Relaxed structures: V2Cl3Br3

The amount of S in a sheet of V2Cl3Br3 was varied, by putting it in place of one Cl atom in cells of 32 and 16 atoms. In each cell the atoms and the in-plane lattice relaxed.

S substituting for Cl in a sheet of V2Cl3Br3, 8.33% S, spin-polarized, relaxed in r2SCAN (doubtful: the cells may differ in a second way, such as a distortion that only some of them made, so their differences needn't come from the stated change):
32
Lattice="6.2029 10.9204 0 -12.5588 0.0883 0 0 0 15.863" pbc="T T F"
Br -5.14 1.929 6.537
Br -11.457 1.975 6.515
Br -8.31 3.61 6.493
Br -2.081 3.605 6.523
Br 0.899 5.416 6.537
Br -5.353 5.514 6.516
Br -8.368 7.423 6.52
Br -2.098 7.393 6.516
Br 1.029 9.002 6.493
Br -5.253 9.098 6.525
Br 4.018 10.909 6.515
Br -2.245 10.958 6.52
V -9.448 1.893 7.982
V -6.226 3.7 7.99
V -0.091 7.241 7.99
V -6.37 7.335 8.002
V 3.084 9.128 7.982
V -3.167 9.184 8.002
V -3.067 1.834 8.072
V -0.055 3.573 8.072
Cl -3.961 0.063 9.316
S -1.18 2.043 9.253
Cl 1.926 3.461 9.316
Cl -10.157 0.133 9.356
Cl -7.494 2.201 9.353
Cl -4.322 3.473 9.352
Cl -0.846 5.479 9.352
Cl -7.05 5.556 9.353
Cl 1.841 7.591 9.353
Cl -4.43 7.674 9.372
Cl -1.287 8.883 9.353
Cl 4.963 8.862 9.356

S substituting for Cl in a sheet of V2Cl3Br3, 8.33% S, spin-polarized, relaxed in PBE:
32
Lattice="6.3826 11.073 0 -12.7808 0.009 0 0 0 15.863" pbc="T T F"
Br -8.667 0.015 6.513
Br -2.263 0.019 6.525
Br -5.209 1.98 6.543
Br 1.115 1.969 6.525
Br -8.431 3.566 6.513
Br -2.101 3.639 6.536
Br -5.474 5.546 6.514
Br 0.89 5.501 6.543
Br -2.066 7.513 6.514
Br 4.32 7.513 6.513
Br -5.255 9.102 6.498
Br 1.127 9.084 6.513
V -9.593 1.863 7.993
V -6.362 3.687 7.993
V -6.397 7.389 7.984
V -0.012 7.354 7.993
V -3.201 9.235 7.984
V 3.184 9.239 7.993
V -3.082 1.861 8.09
V -0.071 3.599 8.09
Cl -10.258 0.015 9.333
Cl -3.917 0.022 9.322
S -1.223 2.119 9.303
Cl -7.652 2.202 9.337
Cl 1.939 3.404 9.322
Cl -7.057 5.541 9.33
Cl -4.473 7.748 9.336
Cl 1.919 7.728 9.337
Cl -1.27 8.882 9.33
Cl 5.116 8.891 9.333
Cl -4.431 3.39 9.367
Cl -0.72 5.533 9.367

S substituting for Cl in a sheet of V2Cl3Br3, 16.7% S, spin-polarized, relaxed in r2SCAN (doubtful: the cells may differ in a second way, such as a distortion that only some of them made, so their differences needn't come from the stated change):
16
Lattice="-9.4082 5.4549 0 -3.0928 -5.38 0 0 0 15.863" pbc="T T F"
Br -5.185 -1.817 6.425
Br -2.115 -3.523 6.523
Br -8.457 0.078 6.495
Br -8.325 3.548 6.495
Br -2.142 0.011 6.562
Br -5.155 1.893 6.564
V -5.986 -3.544 8.04
V -3.303 -1.955 8.047
V -9.425 1.91 7.996
V -6.215 3.604 7.99
Cl -7.314 -1.955 9.294
Cl -1.22 -2.019 9.316
Cl -3.939 0.029 9.255
Cl -10.088 0.078 9.356
Cl -7.452 2.172 9.375
S -4.278 -3.367 9.461

S substituting for Cl in a sheet of V2Cl3Br3, 16.7% S, spin-polarized, relaxed in PBE:
16
Lattice="-9.5084 5.5471 0 -3.1158 -5.4537 0 0 0 15.863" pbc="T T F"
Br -5.212 -1.846 6.43
Br -2.092 -3.531 6.539
Br -8.592 0.079 6.486
Br -5.191 1.945 6.543
Br -8.367 3.575 6.495
Br -2.153 0.028 6.586
V -9.396 -1.787 7.973
V -9.52 1.917 7.988
V -6.042 -3.569 8.056
V -3.329 -1.938 8.059
Cl -1.266 -2.119 9.326
Cl -7.449 -2.025 9.289
Cl -10.132 0.063 9.331
Cl -3.931 0.054 9.277
Cl -7.572 2.233 9.338
S -4.358 -3.334 9.478
